Relaxed structures: NiPtBi3

Hydrostatic pressure was applied to NiPtBi3. The atoms and the lattice relaxed at each pressure.

NiPtBi3 (P21/m), relaxed in r2SCAN+rVV10:
{"group": "P2_1/m", "cell": {"a": 7.566, "b": 4.023, "c": 7.605, "beta": 96.62}, "sites": [["Bi", "2e", 0.0275, 0.75, 0.7082], ["Bi", "2e", 0.2977, 0.25, 0.9711], ["Bi", "2e", 0.3558, 0.75, 0.3543], ["Ni", "2e", 0.0702, 0.75, 0.0862], ["Pt", "2e", 0.4072, 0.75, 0.7252]]}

NiPtBi3 (P21/m), at 2 GPa, relaxed in r2SCAN:
{"group": "P2_1/m", "cell": {"a": 7.557, "b": 4.012, "c": 7.591, "beta": 96.83}, "sites": [["Bi", "2e", 0.0268, 0.75, 0.7069], ["Bi", "2e", 0.2974, 0.25, 0.9709], ["Bi", "2e", 0.3558, 0.75, 0.3539], ["Ni", "2e", 0.0703, 0.75, 0.0869], ["Pt", "2e", 0.4065, 0.75, 0.7249]]}

NiPtBi3 (P21/m), at 2 GPa, relaxed in PBEsol:
{"group": "P2_1/m", "cell": {"a": 7.508, "b": 3.964, "c": 7.525, "beta": 96.66}, "sites": [["Bi", "2e", 0.0254, 0.75, 0.7016], ["Bi", "2e", 0.299, 0.25, 0.9728], ["Bi", "2e", 0.3541, 0.75, 0.3546], ["Ni", "2e", 0.0705, 0.75, 0.086], ["Pt", "2e", 0.405, 0.75, 0.726]]}

NiPtBi3 (P21/m), at 2 GPa, relaxed in r2SCAN+rVV10:
{"group": "P2_1/m", "cell": {"a": 7.534, "b": 3.969, "c": 7.557, "beta": 97.09}, "sites": [["Bi", "2e", 0.0253, 0.75, 0.7031], ["Bi", "2e", 0.2973, 0.25, 0.9711], ["Bi", "2e", 0.3554, 0.75, 0.3537], ["Ni", "2e", 0.0707, 0.75, 0.0876], ["Pt", "2e", 0.4048, 0.75, 0.7247]]}

NiPtBi3 (P21/m), at 2 GPa, relaxed in HSE06:
{"group": "P2_1/m", "cell": {"a": 7.534, "b": 3.969, "c": 7.563, "beta": 96.37}, "sites": [["Bi", "2e", 0.0269, 0.75, 0.7042], ["Bi", "2e", 0.2961, 0.25, 0.9729], ["Bi", "2e", 0.3557, 0.75, 0.3551], ["Ni", "2e", 0.072, 0.75, 0.0899], ["Pt", "2e", 0.4047, 0.75, 0.7249]]}

NiPtBi3 (P21/m), at 4 GPa, relaxed in r2SCAN:
{"group": "P2_1/m", "cell": {"a": 7.525, "b": 3.962, "c": 7.545, "beta": 97.16}, "sites": [["Bi", "2e", 0.0249, 0.75, 0.7022], ["Bi", "2e", 0.297, 0.25, 0.971], ["Bi", "2e", 0.3552, 0.75, 0.3535], ["Ni", "2e", 0.0707, 0.75, 0.088], ["Pt", "2e", 0.4045, 0.75, 0.7245]]}

NiPtBi3 (P21/m), at 4 GPa, relaxed in PBEsol:
{"group": "P2_1/m", "cell": {"a": 7.486, "b": 3.903, "c": 7.504, "beta": 97.15}, "sites": [["Bi", "2e", 0.024, 0.75, 0.6976], ["Bi", "2e", 0.2986, 0.25, 0.9733], ["Bi", "2e", 0.3535, 0.75, 0.3546], ["Ni", "2e", 0.071, 0.75, 0.0872], ["Pt", "2e", 0.4031, 0.75, 0.7254]]}

NiPtBi3 (P21/m), at 4 GPa, relaxed in r2SCAN+rVV10:
{"group": "P2_1/m", "cell": {"a": 7.5, "b": 3.926, "c": 7.517, "beta": 97.3}, "sites": [["Bi", "2e", 0.0239, 0.75, 0.6994], ["Bi", "2e", 0.2971, 0.25, 0.9714], ["Bi", "2e", 0.3546, 0.75, 0.3536], ["Ni", "2e", 0.0711, 0.75, 0.0884], ["Pt", "2e", 0.4034, 0.75, 0.7245]]}

NiPtBi3 (P21/m), at 4 GPa, relaxed in HSE06:
{"group": "P2_1/m", "cell": {"a": 7.507, "b": 3.912, "c": 7.537, "beta": 96.97}, "sites": [["Bi", "2e", 0.0251, 0.75, 0.6998], ["Bi", "2e", 0.2959, 0.25, 0.9732], ["Bi", "2e", 0.355, 0.75, 0.3547], ["Ni", "2e", 0.0724, 0.75, 0.0912], ["Pt", "2e", 0.4027, 0.75, 0.7243]]}

NiPtBi3 (P21/m), at 6 GPa, relaxed in r2SCAN:
{"group": "P2_1/m", "cell": {"a": 7.492, "b": 3.921, "c": 7.507, "beta": 97.34}, "sites": [["Bi", "2e", 0.0236, 0.75, 0.6987], ["Bi", "2e", 0.2967, 0.25, 0.9712], ["Bi", "2e", 0.3546, 0.75, 0.3534], ["Ni", "2e", 0.0711, 0.75, 0.0889], ["Pt", "2e", 0.4031, 0.75, 0.7243]]}

NiPtBi3 (P21/m), at 6 GPa, relaxed in PBEsol:
{"group": "P2_1/m", "cell": {"a": 7.467, "b": 3.847, "c": 7.489, "beta": 97.35}, "sites": [["Bi", "2e", 0.0236, 0.75, 0.6943], ["Bi", "2e", 0.2986, 0.25, 0.9742], ["Bi", "2e", 0.3524, 0.75, 0.355], ["Ni", "2e", 0.0709, 0.75, 0.0884], ["Pt", "2e", 0.4019, 0.75, 0.7251]]}

NiPtBi3 (P21/m), at 6 GPa, relaxed in r2SCAN+rVV10:
{"group": "P2_1/m", "cell": {"a": 7.47, "b": 3.885, "c": 7.487, "beta": 97.46}, "sites": [["Bi", "2e", 0.0231, 0.75, 0.6963], ["Bi", "2e", 0.297, 0.25, 0.9718], ["Bi", "2e", 0.3539, 0.75, 0.3537], ["Ni", "2e", 0.0712, 0.75, 0.0893], ["Pt", "2e", 0.4023, 0.75, 0.7242]]}

NiPtBi3 (P21/m), at 6 GPa, relaxed in HSE06:
{"group": "P2_1/m", "cell": {"a": 7.485, "b": 3.852, "c": 7.524, "beta": 97.09}, "sites": [["Bi", "2e", 0.0247, 0.75, 0.6958], ["Bi", "2e", 0.296, 0.25, 0.9741], ["Bi", "2e", 0.3538, 0.75, 0.3551], ["Ni", "2e", 0.0722, 0.75, 0.0928], ["Pt", "2e", 0.4015, 0.75, 0.7239]]}
